Relaxed structures: TeSe

Films of TeSe with (001) faces were cut to different thicknesses. Each has the bulk's composition, and bare surfaces. The in-plane lattice was held at the bulk's, and all atoms relaxed.

TeSe (P212121), relaxed in PBEsol:
{"group": "P2_12_12_1", "cell": {"a": 6.303, "b": 6.568, "c": 11.01}, "sites": [["Se", "4a", 0.1876, 0.6451, 0.2031], ["Se", "4a", 0.2291, 0.0694, 0.3878], ["Te", "4a", 0.1162, 0.5384, 0.5322], ["Te", "4a", 0.1745, 0.9645, 0.6347]]}

The (001) surface of TeSe (P212121), 5.6 Å film, relaxed in PBEsol:
8
Lattice="6.5682 0 0 0 6.3001 0 0 0 17.5628" pbc="T T F"
Se 2.617 2.756 6.611
Te 5.198 3.678 7.382
Se 1.966 0.017 7.775
Te 1.386 3.861 8.496
Te 5.182 0.711 9.067
Se 4.602 3.167 9.788
Te 1.37 0.528 10.181
Se 3.951 5.906 10.952

The (001) surface of TeSe (P212121), 11.2 Å film, relaxed in PBEsol:
16
Lattice="6.5682 0 0 0 6.3001 0 0 0 23.164" pbc="T T F"
Se 2.677 3.143 6.748
Te 5.211 4.058 7.543
Se 2.001 0.316 7.702
Te 1.441 4.253 8.646
Te 5.105 1.029 9.064
Te 1.27 1.179 10.042
Se 4.605 3.464 9.969
Se 3.964 6.174 11.003
Se 0.68 3.276 12.161
Te 4.554 1.971 13.122
Se 1.321 5.986 13.195
Te 1.821 2.121 14.1
Te 4.725 5.197 14.518
Se 5.285 2.834 15.462
Te 1.927 5.392 15.621
Se 5.961 0.007 16.416

The (001) surface of TeSe (P212121), 16.8 Å film, relaxed in PBEsol:
24
Lattice="6.5682 0 0 0 6.3001 0 0 0 28.7652" pbc="T T F"
Se 2.787 3.092 6.782
Te 5.328 3.988 7.594
Se 2.108 0.28 7.674
Te 1.561 4.232 8.675
Te 5.182 0.931 9.067
Te 1.334 1.121 10.018
Se 4.697 3.37 9.999
Se 4.076 6.067 11.022
Se 0.57 2.985 12.242
Te 4.52 1.791 13.21
Se 1.329 5.797 13.167
Te 1.759 1.858 14.201
Te 4.809 5.009 14.564
Se 5.24 2.647 15.598
Te 2.048 4.941 15.555
Se 5.999 6.135 16.523
Se 2.492 2.917 17.744
Te 5.234 4.271 18.747
Se 1.871 0.22 18.766
Te 1.387 4.081 19.699
Te 5.007 1.082 20.091
Se 4.46 3.43 21.091
Te 1.24 0.838 21.171
Se 3.781 6.242 21.983
